Relaxed structures: GeSi2N4

In GeSi2N4, one N atom in 16 (site 3 of 4) was replaced by C, O or S. All runs used one cell of 28 atoms, in which the atoms and the lattice relaxed.

C substituting for N (site 3 of 4) in GeSi2N4 (P21/m), 1 in 16, spin-polarized, relaxed in PBEsol (GPAW):
28
Lattice="0 -5.9899 0 7.7921 0 0.0433 -3.8584 2.9949 6.7777" pbc="T T T"
N 5.323 -5.474 0.132
N 5.323 -2.467 0.132
Ge 5.281 -3.97 1.192
Ge 5.35 -0.975 1.196
Si 2.236 -3.97 1.64
Si 2.28 -0.975 1.63
N 1.444 -2.46 2.077
N 1.444 0.509 2.077
C -0.994 -3.97 2.288
N 3.821 -3.97 2.326
N -0.966 -0.975 2.288
N 3.875 -0.975 2.319
Si -0.157 -2.432 2.788
Si -0.157 0.482 2.788
Si 4.108 -3.97 4.038
Si 4.122 -0.975 4.039
N 4.926 -2.478 4.51
N 0.084 -2.445 4.51
N 0.084 0.495 4.51
N 4.926 0.527 4.51
N 2.525 -0.975 4.76
N 2.512 2.02 4.762
Si 1.683 -2.472 5.191
Si 1.683 0.521 5.191
Ge -1.392 -2.471 5.622
Ge -1.392 0.52 5.622
N -1.465 -0.975 6.682
N -1.437 2.02 6.673

O substituting for N (site 3 of 4) in GeSi2N4 (P21/m), 1 in 16, spin-polarized, relaxed in PBEsol (GPAW):
28
Lattice="0 -5.9374 0 7.872 0 0.047 -3.895 2.9687 6.82" pbc="T T T"
N 5.311 -5.439 0.115
N 5.311 -2.431 0.115
Ge 5.267 -3.935 1.206
Ge 5.387 -0.967 1.208
Si 2.238 -3.935 1.634
Si 2.321 -0.967 1.617
N 1.447 -2.422 2.06
N 1.447 0.489 2.06
N -0.978 -0.967 2.303
N 3.909 -0.967 2.333
N 3.785 -3.935 2.365
O -0.697 -3.935 2.456
Si -0.097 -2.404 2.833
Si -0.097 0.47 2.833
Si 4.125 -3.935 4.062
Si 4.154 -0.967 4.06
N 4.981 -2.459 4.523
N 0.089 -2.41 4.543
N 0.089 0.477 4.543
N 4.981 0.526 4.523
N 2.551 -0.967 4.79
N 2.536 2.002 4.803
Si 1.693 -2.453 5.232
Si 1.693 0.519 5.232
Ge -1.413 -2.448 5.638
Ge -1.413 0.515 5.638
N -1.496 -0.967 6.715
N -1.446 2.002 6.7

S substituting for N (site 3 of 4) in GeSi2N4 (P21/m), 1 in 16, relaxed in PBEsol (GPAW) (doubtful):
28
Lattice="0 -6.0726 0 7.9637 0 0.0188 -3.965 3.0363 6.7731" pbc="T T T"
N 2.744 -4.025 0.01
N 5.336 -5.603 0.085
N 5.336 -2.447 0.085
Ge 4.776 -4.025 0.842
Ge 5.463 -0.989 1.203
Si 2.409 -0.989 1.635
S -0.985 -4.025 1.832
Si 2.226 -4.025 1.757
N 1.524 -2.447 2.091
N 1.524 0.47 2.091
N -0.948 -0.989 2.261
N 3.995 -0.989 2.349
N 3.83 -4.025 2.411
Si -0.07 -2.383 2.775
Si -0.07 0.406 2.775
Si 4.195 -4.025 4.11
Si 4.187 -0.989 4.086
N 0.087 -2.504 4.479
N 0.087 0.526 4.479
N 5 -2.499 4.579
N 5 0.522 4.579
N 2.553 -0.989 4.763
N 2.565 2.048 4.783
Si 1.705 -2.519 5.163
Si 1.705 0.541 5.163
Ge -1.397 -2.511 5.628
Ge -1.397 0.533 5.628
N -1.435 2.048 6.671
